Relaxed structures: Sn2Si4C3Ge3

In Sn2Si4C3Ge3, every Sn atom was replaced by Zr, Nb, Hf or Pb. Each began in the structure of Sn2Si4C3Ge3, and the atoms and the lattice relaxed within its symmetry.

Pb2Si4C3Ge3 (P3m1), relaxed in PBEsol (GPAW):
{"group": "P3m1", "cell": {"a": 3.702, "c": 18.505}, "sites": [["C", "1a", 0, 0, 0.1678], ["C", "1a", 0, 0, 0.8242], ["C", "1b", "1/3", "2/3", 0.6577], ["Ge", "1a", 0, 0, 0.5034], ["Ge", "1b", "1/3", "2/3", 0.0133], ["Ge", "1b", "1/3", "2/3", 0.3249], ["Pb", "1a", 0, 0, 0.7017], ["Pb", "1b", "1/3", "2/3", 0.8673], ["Si", "1a", 0, 0, 0.0641], ["Si", "1a", 0, 0, 0.3747], ["Si", "1b", "1/3", "2/3", 0.195], ["Si", "1b", "1/3", "2/3", 0.5557]]}

Pb2Si4C3Ge3 (P3m1), held on the lattice of Sn2Si4C3Ge3, relaxed in PBEsol (GPAW):
{"group": "P3m1", "cell": {"a": 3.637, "c": 18.272}, "sites": [["C", "1a", 0, 0, 0.1683], ["C", "1a", 0, 0, 0.8245], ["C", "1b", "1/3", "2/3", 0.6582], ["Ge", "1a", 0, 0, 0.5028], ["Ge", "1b", "1/3", "2/3", 0.0126], ["Ge", "1b", "1/3", "2/3", 0.3238], ["Pb", "1a", 0, 0, 0.7023], ["Pb", "1b", "1/3", "2/3", 0.868], ["Si", "1a", 0, 0, 0.0644], ["Si", "1a", 0, 0, 0.3747], ["Si", "1b", "1/3", "2/3", 0.1944], ["Si", "1b", "1/3", "2/3", 0.556]]}
